Relaxed structures: GeBiSbS4

A uniaxial stress strained a sheet of GeBiSbS4 in its plane, at right angles to a shortest lattice vector. Positive strain is tensile. The atoms and the rest of the lattice relaxed, so that the only stress is the imposed one.

A sheet of GeBiSbS4, relaxed in rev-vdW-DF2 (VASP):
7
Lattice="3.3672 -1.944 0 0 3.8881 0 0 0 22.6898" pbc="T T F"
S 0 0 6.334
Bi 1.122 1.944 7.864
S 2.245 0 9.803
Sb 0 0 11.622
S 1.122 1.944 13.102
Ge 2.245 0 15.305
S 0 0 16.457

A sheet of GeBiSbS4, +1% uniaxial strain in its plane, at right angles to a shortest lattice vector, relaxed in rev-vdW-DF2 (VASP):
7
Lattice="3.4008 -1.9385 0 0 3.877 0 0 0 22.6898" pbc="T T F"
S 3.367 1.939 6.355
Bi 1.109 1.939 7.877
S 2.256 0 9.81
Sb 0.005 0 11.623
S 1.143 1.939 13.094
Ge 2.296 0 15.291
S 0.026 0 16.436

A sheet of GeBiSbS4, +2% uniaxial strain in its plane, at right angles to a shortest lattice vector, relaxed in rev-vdW-DF2 (VASP):
7
Lattice="3.4345 -1.9348 0 0 3.8697 0 0 0 22.6898" pbc="T T F"
S 3.371 1.935 6.381
Bi 1.097 1.935 7.893
S 2.269 0 9.821
Sb 0.012 0 11.622
S 1.164 1.935 13.085
Ge 2.345 0 15.275
S 0.047 0 16.411

A sheet of GeBiSbS4, +4% uniaxial strain in its plane, at right angles to a shortest lattice vector, relaxed in rev-vdW-DF2 (VASP):
7
Lattice="3.5018 -1.923 0 0 3.8461 0 0 0 22.6898" pbc="T T F"
S 3.37 1.923 6.418
Bi 1.066 1.923 7.914
S 2.289 0 9.832
Sb 0.025 0 11.619
S 1.202 1.923 13.068
Ge 2.458 0 15.257
S 0.097 0 16.379

A sheet of GeBiSbS4, +4% uniaxial strain in its plane, at right angles to a shortest lattice vector, other dimensions held, relaxed in rev-vdW-DF2 (VASP):
7
Lattice="3.5018 -1.944 0 0 3.8881 0 0 0 22.6898" pbc="T T F"
S 3.402 1.944 6.448
Bi 1.092 1.944 7.932
S 2.3 0 9.841
Sb 0.02 0 11.621
S 1.195 1.944 13.058
Ge 2.427 0 15.238
S 0.071 0 16.349
